Computed properties of Ta4WHfC6 (P3m1)

Ta4WHfC6 was built from Ta4WTiC6 (P3m1; itself made from TaC by substitution) by replacing Ti by Zr, then replacing Zr by Hf.

How was it computed?
The geometry is from PBE (GPAW, 550 eV cutoff) under symmetry constraints. Values from the machine-learned potential PET-OMAD-S follow a separate relaxation.

Computing times, on virtual CPUs of a shared server
Method | k-points | One run
PBE (GPAW) | 12×12×2 | 2 min on 6 CPUs
r2SCAN+rVV10 (VASP) | 12×12×2 | not given
PET-OMAD-S | n/a | under 1 s on 1 CPU
One run is the wall time to compute the 12-atom cell from scratch, at fixed geometry with those k-points, plus any analysis of its bands, orbitals and charges, which differs between methods.

The density of states is a broadened average over interpolated bands, and can be 20% or more from the value at the Fermi level itself. The formation energy's elemental references include diamond-cubic C.

What does the calculation predict?
Method | Formation energy (eV/atom) | Volume per atom (Å³) | Bulk modulus (GPa) | Density of states within 0.4 eV of E_F (states/eV per atom)
PBE | −0.581 | 11.30 | n/a | 0.32
PET-OMAD-S | −0.617 | 11.01 | 303 | n/a

It has no band gap in PBE, and the states at the Fermi level are mainly Ta d and W d.

What is known of its stability?
At 0 K, PET-OMAD-S finds it unstable, with imaginary vibration in a supercell of 48 atoms (down to 105i cm⁻¹).

Where are the atoms?
The crystal is trigonal, P3m1 (No. 156), with a = 3.174 Å, c = 15.541 Å. Its sites are C 1b (1/3, 2/3, 0.9227), 1a (0, 0, 0.7576), 1c (2/3, 1/3, 0.5789), 1b (1/3, 2/3, 0.4131), 1a (0, 0, 0.2467), 1c (2/3, 1/3, 0.0814); Hf 1b (1/3, 2/3, 0.6675); Ta 1c (2/3, 1/3, 0.8399), 1a (0, 0, 0.4965), 1c (2/3, 1/3, 0.3306), 1b (1/3, 2/3, 0.1646); W 1a (0, 0, 0.0005).